Relaxed structures: In2GaAlAs4

One point defect at a time was put into In2GaAlAs4: Ga vacancy; In vacancy. The perfect cell has 32 atoms. Its lattice was held, and the atoms relaxed.

In2GaAlAs4 (P-4m2), relaxed in r2SCAN+rVV10:
{"group": "P-4m2", "cell": {"a": 4.143, "c": 11.758}, "sites": [["Al", "1c", 0.5, 0.5, 0.5], ["As", "2g", 0, 0.5, 0.115], ["As", "2g", 0, 0.5, 0.6142], ["Ga", "1b", 0.5, 0.5, 0], ["In", "2e", 0, 0, 0.2501]]}

A neutral Ga vacancy in In2GaAlAs4 (P-4m2), 32-atom cell, relaxed in r2SCAN:
{"group": "I-4m2", "cell": {"a": 8.315, "c": 23.605}, "sites": [["Al", "2c", 0, 0.5, 0.25], ["Al", "2d", 0, 0.5, 0.75], ["Al", "4e", 0, 0, 0.251], ["As", "8i", 0, 0.2395, 0.9499], ["As", "8i", 0, 0.2488, 0.1923], ["As", "8i", 0, 0.2501, 0.4419], ["As", "8i", 0, 0.2522, 0.6914], ["Ga", "2b", 0, 0, 0.5], ["Ga", "4f", 0, 0.5, 0.5003], ["In", "16j", 0.2419, 0.2487, 0.8776]]}

A neutral Ga vacancy in In2GaAlAs4 (P-4m2), 32-atom cell, relaxed in PBEsol:
{"group": "I-4m2", "cell": {"a": 8.303, "c": 23.499}, "sites": [["Al", "2c", 0, 0.5, 0.25], ["Al", "2d", 0, 0.5, 0.75], ["Al", "4e", 0, 0, 0.2518], ["As", "8i", 0, 0.229, 0.9532], ["As", "8i", 0, 0.2481, 0.1922], ["As", "8i", 0, 0.2515, 0.4422], ["As", "8i", 0, 0.253, 0.6904], ["Ga", "2b", 0, 0, 0.5], ["Ga", "4f", 0, 0.5, 0.5026], ["In", "16j", 0.2384, 0.248, 0.8784]]}

A neutral Ga vacancy in In2GaAlAs4 (P-4m2), 32-atom cell, relaxed in r2SCAN+rVV10:
{"group": "I-4m2", "cell": {"a": 8.285, "c": 23.516}, "sites": [["Al", "2c", 0, 0.5, 0.25], ["Al", "2d", 0, 0.5, 0.75], ["Al", "4e", 0, 0, 0.2514], ["As", "8i", 0, 0.2351, 0.9513], ["As", "8i", 0, 0.2484, 0.1924], ["As", "8i", 0, 0.2506, 0.4421], ["As", "8i", 0, 0.2526, 0.691], ["Ga", "2b", 0, 0, 0.5], ["Ga", "4f", 0, 0.5, 0.5011], ["In", "16j", 0.2405, 0.2483, 0.878]]}

A neutral In vacancy in In2GaAlAs4 (P-4m2), 32-atom cell, relaxed in r2SCAN:
{"group": "Imm2", "cell": {"a": 8.315, "b": 8.315, "c": 23.605}, "sites": [["Al", "8e", 0.2432, 0.2466, 0.2471], ["As", "4c", 0.2245, 0, 0.0644], ["As", "4c", 0.247, 0.5, 0.3048], ["As", "4c", 0.2474, 0.5, 0.0575], ["As", "4c", 0.2483, 0, 0.3075], ["As", "4d", 0, 0.2271, 0.1864], ["As", "4d", 0, 0.2484, 0.9421], ["As", "4d", 0, 0.2528, 0.6925], ["As", "4d", 0, 0.2534, 0.4447], ["Ga", "8e", 0.2466, 0.242, 0.003], ["In", "2a", 0, 0, 0.3771], ["In", "2a", 0, 0, 0.6253], ["In", "2a", 0, 0, 0.8726], ["In", "2b", 0, 0.5, 0.1283], ["In", "2b", 0, 0.5, 0.3747], ["In", "2b", 0, 0.5, 0.6217], ["In", "2b", 0, 0.5, 0.8749]]}

A neutral In vacancy in In2GaAlAs4 (P-4m2), 32-atom cell, relaxed in PBEsol:
{"group": "Imm2", "cell": {"a": 8.303, "b": 8.303, "c": 23.499}, "sites": [["Al", "8e", 0.2405, 0.2456, 0.2461], ["As", "4c", 0.2151, 0, 0.067], ["As", "4c", 0.2456, 0.5, 0.3039], ["As", "4c", 0.2457, 0.5, 0.0579], ["As", "4c", 0.2474, 0, 0.3076], ["As", "4d", 0, 0.2165, 0.1832], ["As", "4d", 0, 0.2476, 0.9421], ["As", "4d", 0, 0.2543, 0.6922], ["As", "4d", 0, 0.2544, 0.4457], ["Ga", "8e", 0.2456, 0.2399, 0.0039], ["In", "2a", 0, 0, 0.3782], ["In", "2a", 0, 0, 0.6254], ["In", "2a", 0, 0, 0.8716], ["In", "2b", 0, 0.5, 0.1303], ["In", "2b", 0, 0.5, 0.3748], ["In", "2b", 0, 0.5, 0.6202], ["In", "2b", 0, 0.5, 0.8748]]}

A neutral In vacancy in In2GaAlAs4 (P-4m2), 32-atom cell, relaxed in r2SCAN+rVV10:
{"group": "Imm2", "cell": {"a": 8.285, "b": 8.285, "c": 23.516}, "sites": [["Al", "8e", 0.2422, 0.246, 0.2468], ["As", "4c", 0.2206, 0, 0.0653], ["As", "4c", 0.2465, 0.5, 0.3044], ["As", "4c", 0.2467, 0.5, 0.0575], ["As", "4c", 0.2479, 0, 0.3077], ["As", "4d", 0, 0.223, 0.1853], ["As", "4d", 0, 0.248, 0.9421], ["As", "4d", 0, 0.2533, 0.6925], ["As", "4d", 0, 0.254, 0.4453], ["Ga", "8e", 0.246, 0.2412, 0.0033], ["In", "2a", 0, 0, 0.3778], ["In", "2a", 0, 0, 0.625], ["In", "2a", 0, 0, 0.8722], ["In", "2b", 0, 0.5, 0.1289], ["In", "2b", 0, 0.5, 0.3748], ["In", "2b", 0, 0.5, 0.621], ["In", "2b", 0, 0.5, 0.8749]]}
